Trigonal Co2OS from first principles

The starting structure is that of MnO (Fm-3m), with Mn replaced by Co and half of the O replaced by S in one ordered arrangement.

We optimised the atoms and lattice with plane-wave PBE in VASP, keeping the symmetry. We then ran SCAN (VASP) on the result. For comparison we relaxed it with the machine-learned potential PET-OMat-S.

Computing times, on virtual CPUs of a shared server
Method | k-points | One run
PBE (VASP) | 13×13×13 | 4.6 min on 1 CPU
SCAN (VASP) | 13×13×13 | 5.5 min on 8 CPUs
PET-OMat-S | n/a | under 1 s on 1 CPU
One run is the wall time to compute the 4-atom cell from scratch, at fixed geometry with those k-points, plus any analysis of its bands, orbitals and charges, which differs between methods.

To within 0.02 Å, the relaxed crystal has the higher symmetry R-3m. In a test of crystals so near a higher symmetry, about one in twenty had stopped over 1 meV per atom short of its minimum. The density of states is a broadened average over interpolated bands, and can be 20% or more from the value at the Fermi level itself. The formation energy's elemental references include the S8 molecule. The Fermi velocity is from interpolated bands, which at times puts it 10 to 20% too low. Bulk Co2OS was computed with one antiparallel order, which can lower its symmetry. At its relaxed geometry under PBE, the parallel order ends about 65 meV per magnetic atom higher, and no other order was tried.

Property | Method and value
Formation energy (eV/atom) | PBE gives −0.255
Volume per atom (Å³) | PBE gives 11.17, PET-OMat-S gives 12.72
Bulk modulus (GPa) | PET-OMat-S gives 115
Density of states at E_F (states/eV per atom) | PBE gives 1.83, SCAN gives 0.33
Mean Fermi velocity (10⁵ m/s) | PBE gives 1.0, SCAN gives 1.7

It has no band gap in PBE, and the states at the Fermi level are mainly Co d.

At 0 K, PET-OMat-S finds a vibration that is very soft or unstable.

data_Co2OS
_symmetry_space_group_name_H-M 'R3m'
_symmetry_Int_Tables_number 160
_cell_length_a 3.014
_cell_length_b 3.014
_cell_length_c 17.045
_cell_angle_alpha 90
_cell_angle_beta 90
_cell_angle_gamma 120
loop_
_atom_site_label
_atom_site_fract_x
_atom_site_fract_y
_atom_site_fract_z
O1 0 0 0.4999
S1 0 0 0.9999
Co1 0 0 0.7581
Co2 0 0 0.242